Hg4Zn2SeTe5 (Cm)

The starting structure is that of HgTe (F-43m), with 1/3 of the Hg replaced by Zn and 1/6 of the Te replaced by Se in one ordered arrangement.

Method
VASP relaxed the cell in r2SCAN, with PBE PAW potentials (Zn, Se, Te, Hg), a 450 eV cutoff, Gaussian smearing of 0.02 eV. That geometry also served for the hybrid HSE06 (VASP). A copy was also relaxed with PBEsol (VASP).

Computing times, on virtual CPUs of a shared Intel Xeon server
Method | k-points | One run
r2SCAN (VASP) | 6×6×6 | not given
r2SCAN (GPAW) | 6×6×6 | 87 min on 8 CPUs
PBEsol (VASP) | 6×6×6 | not given
HSE06 (VASP) | 3×3×3 | not given
M06-SX (VASP) | 3×3×3 | not given
One run is the wall time to compute the 12-atom cell from scratch, at fixed geometry with those k-points, plus any analysis of its bands, orbitals and charges, which differs between methods.

Spin-orbit coupling is left out of the properties listed below, though the crystal holds Hg and Te.

Properties
Property | Method and value
Band gap (eV) | r2SCAN gives 0.00, HSE06 gives 0.38, PBEsol gives 0.00
Formation energy (eV/atom) | r2SCAN gives −0.311, PBEsol gives −0.225
Volume per atom (Å³) | r2SCAN gives 32.05, PBEsol gives 31.28

It has no band gap in r2SCAN.

Stability
At 0 K, the machine-learned potential PET-MAD-S 1.6 finds no imaginary vibration in a supercell of 24 atoms.

Structure
The crystal is monoclinic (Cm). Its primitive cell in extended XYZ format, in Å:
12
Lattice="0 -4.4807 0 -7.4733 2.2404 -0.0015 -2.0404 2.2404 -11.4868" pbc="T T T"
Zn -4.702 -2.24 -5.799
Zn -4.006 0 -2.02
Se -4.217 0 -6.979
Te -7.314 2.24 -5.347
Te -3.436 -2.24 -3.411
Te -6.592 0 -1.489
Te -4.805 2.24 -11.114
Te -8.238 0 -9.02
Hg -7.453 -2.24 -0.032
Hg -5.431 0 -9.449
Hg -1.613 0 -7.553
Hg -8.108 0 -3.848